Relaxed structures: MoSiC2

One point defect at a time was put into MoSiC2: Si vacancy; Mo vacancy; H interstitial. The perfect cell has 32 atoms. Its lattice was held, and the atoms relaxed.

A neutral Si vacancy in MoSiC2 (P63mc), 32-atom cell, relaxed in PBE (VASP):
{"group": "P3m1", "cell": {"a": 6.227, "c": 11.189}, "sites": [["C", "1a", 0, 0, 0.0121], ["C", "1a", 0, 0, 0.4819], ["C", "1b", "1/3", "2/3", 0.742], ["C", "1c", "2/3", "1/3", 0.2374], ["C", "3d", 0.0085, 0.5043, 0.0127], ["C", "3d", 0.1665, 0.333, 0.2381], ["C", "3d", 0.3599, 0.18, 0.756], ["C", "3d", 0.5029, 0.0058, 0.5203], ["Mo", "1b", "1/3", "2/3", 0.9295], ["Mo", "1c", "2/3", "1/3", 0.4319], ["Mo", "3d", 0.1731, 0.3461, 0.4303], ["Mo", "3d", 0.3376, 0.1688, 0.9286], ["Si", "1a", 0, 0, 0.1849], ["Si", "3d", 0.0013, 0.5007, 0.6916], ["Si", "3d", 0.5001, 0.0003, 0.1886]]}

A neutral Mo vacancy in MoSiC2 (P63mc), 32-atom cell, relaxed in PBE (VASP):
{"group": "P3m1", "cell": {"a": 6.227, "c": 11.189}, "sites": [["C", "1a", 0, 0, 0.732], ["C", "1b", "1/3", "2/3", 0.2444], ["C", "1c", "2/3", "1/3", 0.0103], ["C", "1c", "2/3", "1/3", 0.5168], ["C", "3d", 0.002, 0.501, 0.7405], ["C", "3d", 0.1647, 0.3294, 0.5137], ["C", "3d", 0.1827, 0.3653, 0.0172], ["C", "3d", 0.3329, 0.1664, 0.2387], ["Mo", "1b", "1/3", "2/3", 0.4316], ["Mo", "3d", 0.007, 0.5035, 0.9331], ["Mo", "3d", 0.3359, 0.168, 0.4303], ["Si", "1c", "2/3", "1/3", 0.188], ["Si", "1c", "2/3", "1/3", 0.6918], ["Si", "3d", 0.1647, 0.3293, 0.6924], ["Si", "3d", 0.1674, 0.3347, 0.1878]]}

A neutral H interstitial in MoSiC2 (P63mc), 32-atom cell, relaxed in PBE (VASP):
{"group": "P3m1", "cell": {"a": 6.227, "c": 11.189}, "sites": [["C", "1a", 0, 0, 0.7386], ["C", "1b", "1/3", "2/3", 0.2373], ["C", "1c", "2/3", "1/3", 0.0111], ["C", "1c", "2/3", "1/3", 0.5187], ["C", "3d", 0.1651, 0.3302, 0.0138], ["C", "3d", 0.1707, 0.3415, 0.5165], ["C", "3d", 0.3354, 0.1677, 0.237], ["C", "3d", 0.5001, 0.0002, 0.7407], ["H", "1a", 0, 0, 0.3702], ["Mo", "1a", 0, 0, 0.9291], ["Mo", "1b", "1/3", "2/3", 0.4284], ["Mo", "3d", 0.0033, 0.5017, 0.9304], ["Mo", "3d", 0.3297, 0.1648, 0.4298], ["Si", "1c", "2/3", "1/3", 0.1863], ["Si", "1c", "2/3", "1/3", 0.6886], ["Si", "3d", 0.1667, 0.3334, 0.1876], ["Si", "3d", 0.1671, 0.3341, 0.6892]]}
